Relaxed structures: Tl5Br4I

Films of Tl5Br4I with (100) faces were cut to different thicknesses. Each has the bulk's composition, and bare surfaces. Indices refer to the conventional cell of the ordered crystal (C2/m). On the cubic axes of the simpler crystal in which Br and I aren't told apart, (100) is of the type {211}. The in-plane lattice was held at the bulk's, and all atoms relaxed.

Tl5Br4I (C2/m), relaxed in AM05 (SIESTA):
{"group": "C2/m", "cell": {"a": 15.841, "b": 4.778, "c": 11.707, "beta": 119.49}, "sites": [["Br", "4i", 0.0947, 0.5, 0.8952], ["Br", "4i", 0.2034, 0, 0.2944], ["I", "2c", 0, 0, 0.5], ["Tl", "2a", 0, 0, 0], ["Tl", "4i", 0.1073, 0.5, 0.3944], ["Tl", "4i", 0.2032, 0, 0.81]]}

The (100) surface of Tl5Br4I (C2/m), 6.8 Å film, relaxed in HSE06 (VASP):
10
Lattice="11.8259 0 0 0 4.8253 0 0 0 18.5134" pbc="T T F"
Br 5.738 2.413 6.586
Tl 0.249 2.413 6.931
Tl 7.524 0 7.248
Br 1.684 0 8.244
Tl 3.937 2.413 9.257
I 9.85 2.413 9.257
Br 6.19 0 10.269
Tl 0.349 0 11.265
Tl 7.625 2.413 11.583
Br 2.135 2.413 11.928

The (100) surface of Tl5Br4I (C2/m), 6.8 Å film, relaxed in PBEsol (VASP):
10
Lattice="11.4579 0 0 0 4.6842 0 0 0 18.5134" pbc="T T F"
Br 5.59 2.342 6.655
Tl 0.242 2.342 6.952
Tl 7.393 0 7.3
Br 1.634 0 8.301
Tl 3.814 2.342 9.257
I 9.543 2.342 9.257
Br 5.995 0 10.213
Tl 0.235 0 11.213
Tl 7.386 2.342 11.562
Br 2.039 2.342 11.858

The (100) surface of Tl5Br4I (C2/m), 6.8 Å film, relaxed in r2SCAN (VASP):
10
Lattice="11.6785 0 0 0 4.7839 0 0 0 18.5134" pbc="T T F"
Br 5.68 2.392 6.606
Tl 0.264 2.392 6.937
Tl 7.502 0 7.226
Br 1.647 0 8.316
Tl 3.888 2.392 9.257
I 9.727 2.392 9.257
Br 6.129 0 10.198
Tl 0.273 0 11.287
Tl 7.511 2.392 11.577
Br 2.095 2.392 11.908

The (100) surface of Tl5Br4I (C2/m), 6.8 Å film, relaxed in AM05 (SIESTA):
10
Lattice="11.7073 0 0 0 4.778 0 0 0 18.5134" pbc="T T F"
Br 5.668 2.389 6.596
Tl 0.238 2.389 6.909
Tl 7.46 0 7.313
Br 1.69 0 8.216
Tl 3.897 2.389 9.257
I 9.751 2.389 9.257
Br 6.105 0 10.297
Tl 0.335 0 11.201
Tl 7.557 2.389 11.604
Br 2.126 2.389 11.918

The (100) surface of Tl5Br4I (C2/m), 13.5 Å film, relaxed in AM05 (SIESTA):
20
Lattice="11.7073 0 0 0 4.778 0 0 0 25.2655" pbc="T T F"
Tl 0.299 2.389 6.581
Br 5.688 2.389 6.636
Tl 7.371 0 7.658
Br 1.812 0 7.805
Tl 3.922 2.389 9.145
I 9.886 2.389 9.056
Br 5.8 0 10.52
Tl 0.12 0 10.697
Tl 7.755 2.389 11.929
Br 2.036 2.389 12.109
Br 9.656 0 13.156
Tl 3.936 0 13.337
Tl 11.572 2.389 14.569
Br 5.892 2.389 14.745
Tl 7.769 0 16.12
I 1.806 0 16.21
Br 9.88 2.389 17.46
Tl 4.321 2.389 17.607
Br 6.004 0 18.629
Tl 11.393 0 18.685

The (100) surface of Tl5Br4I (C2/m), 20.3 Å film, relaxed in HSE06 (VASP):
30
Lattice="11.8259 0 0 0 4.8253 0 0 0 32.0177" pbc="T T F"
Tl 0.451 2.413 6.512
Br 5.689 2.413 6.537
Tl 7.457 0 7.41
Br 1.883 0 7.822
I 10.015 2.413 8.861
Tl 4.022 2.413 9.099
Br 6.001 0 10.344
Tl 0.072 0 10.643
Tl 7.878 2.413 11.801
Br 1.955 2.413 12.05
Tl 4.003 0 13.167
Br 9.742 0 13.214
Br 5.965 2.413 14.557
Tl 11.668 2.413 14.607
I 1.961 0 16.009
Tl 7.874 0 16.009
Tl 4.079 2.413 17.41
Br 9.782 2.413 17.46
Br 6.005 0 18.804
Tl 11.744 0 18.85
Br 1.966 2.413 19.967
Tl 7.869 2.413 20.217
Tl 3.849 0 21.374
Br 9.746 0 21.673
Tl 11.725 2.413 22.919
I 5.733 2.413 23.157
Br 2.038 0 24.195
Tl 8.29 0 24.608
Tl 3.47 2.413 25.506
Br 10.058 2.413 25.48

The (100) surface of Tl5Br4I (C2/m), 20.3 Å film, relaxed in PBEsol (VASP):
30
Lattice="11.4579 0 0 0 4.6842 0 0 0 32.0177" pbc="T T F"
Tl 0.337 2.342 6.739
Br 5.48 2.342 6.748
Tl 7.239 0 7.627
Br 1.806 0 7.994
I 9.642 2.342 9.116
Tl 3.834 2.342 9.271
Br 5.785 0 10.457
Tl 0.075 0 10.794
Tl 7.588 2.342 11.909
Br 1.919 2.342 12.149
Tl 3.901 0 13.232
Br 9.415 0 13.26
Br 5.76 2.342 14.631
Tl 11.289 2.342 14.625
I 1.9 0 16.009
Tl 7.628 0 16.009
Tl 3.968 2.342 17.393
Br 9.497 2.342 17.387
Br 5.842 0 18.758
Tl 11.356 0 18.786
Br 1.88 2.342 19.869
Tl 7.669 2.342 20.109
Tl 3.724 0 21.224
Br 9.472 0 21.56
Tl 11.423 2.342 22.746
I 5.615 2.342 22.902
Br 1.993 0 24.024
Tl 8.018 0 24.39
Tl 3.462 2.342 25.279
Br 9.777 2.342 25.27

The (100) surface of Tl5Br4I (C2/m), 20.3 Å film, relaxed in r2SCAN (VASP):
30
Lattice="11.6785 0 0 0 4.7839 0 0 0 32.0177" pbc="T T F"
Tl 0.434 2.392 6.564
Br 5.572 2.392 6.607
Tl 7.377 0 7.431
Br 1.87 0 7.877
I 9.882 2.392 8.94
Tl 3.938 2.392 9.175
Br 5.943 0 10.33
Tl 0.096 0 10.703
Tl 7.763 2.392 11.812
Br 1.951 2.392 12.103
Tl 3.99 0 13.169
Br 9.598 0 13.213
Br 5.892 2.392 14.577
Tl 11.495 2.392 14.61
I 1.936 0 16.009
Tl 7.775 0 16.009
Tl 4.056 2.392 17.407
Br 9.659 2.392 17.44
Br 5.952 0 18.805
Tl 11.561 0 18.849
Br 1.922 2.392 19.914
Tl 7.788 2.392 20.206
Tl 3.776 0 21.314
Br 9.607 0 21.687
Tl 11.612 2.392 22.842
I 5.668 2.392 23.077
Br 2.002 0 24.14
Tl 8.174 0 24.587
Br 9.979 2.392 25.411
Tl 3.438 2.392 25.454

The (100) surface of Tl5Br4I (C2/m), 20.3 Å film, relaxed in AM05 (SIESTA):
30
Lattice="11.7073 0 0 0 4.778 0 0 0 32.0177" pbc="T T F"
Br 5.625 2.389 6.546
Tl 0.407 2.389 6.554
Tl 7.378 0 7.474
Br 1.865 0 7.854
I 9.883 2.389 8.92
Tl 3.979 2.389 9.129
Br 5.922 0 10.387
Tl 0.073 0 10.652
Tl 7.779 2.389 11.848
Br 1.948 2.389 12.047
Tl 3.964 0 13.181
Br 9.64 0 13.219
Br 5.895 2.389 14.584
Tl 11.554 2.389 14.588
I 1.941 0 16.009
Tl 7.795 0 16.009
Tl 4.035 2.389 17.429
Br 9.694 2.389 17.434
Br 5.949 0 18.799
Tl 11.626 0 18.837
Br 1.934 2.389 19.971
Tl 7.811 2.389 20.17
Tl 3.809 0 21.366
Br 9.667 0 21.631
Tl 11.61 2.389 22.888
I 5.706 2.389 23.098
Br 2.017 0 24.164
Tl 8.211 0 24.544
Tl 3.474 2.389 25.463
Br 9.964 2.389 25.471
